Relaxed structures: AlPb

In AlPb, every Al atom was replaced by Mg, Zn or Ga. Each began in the structure of AlPb, and the atoms and the lattice relaxed within its symmetry.

AlPb (R-3m), unstable to distortion according to a learned potential, relaxed in PBE (Quantum ESPRESSO):
{"group": "R-3m", "cell": {"a": 3.388, "c": 15.51}, "sites": [["Al", "3a", 0, 0, 0], ["Pb", "3b", 0, 0, 0.5]]}

ZnPb (R-3m), unstable to distortion according to a learned potential, relaxed in PBE (Quantum ESPRESSO):
{"group": "R-3m", "cell": {"a": 3.635, "c": 13.101}, "sites": [["Pb", "3b", 0, 0, 0.5], ["Zn", "3a", 0, 0, 0]]}

GaPb (R-3m), unstable to distortion according to a learned potential, relaxed in PBE (Quantum ESPRESSO):
{"group": "R-3m", "cell": {"a": 3.439, "c": 15.534}, "sites": [["Ga", "3a", 0, 0, 0], ["Pb", "3b", 0, 0, 0.5]]}

GaPb (R-3m), held on the lattice of AlPb, relaxed in PBE (Quantum ESPRESSO):
{"group": "R-3m", "cell": {"a": 3.387, "c": 15.509}, "sites": [["Ga", "3a", 0, 0, 0], ["Pb", "3b", 0, 0, 0.5]]}
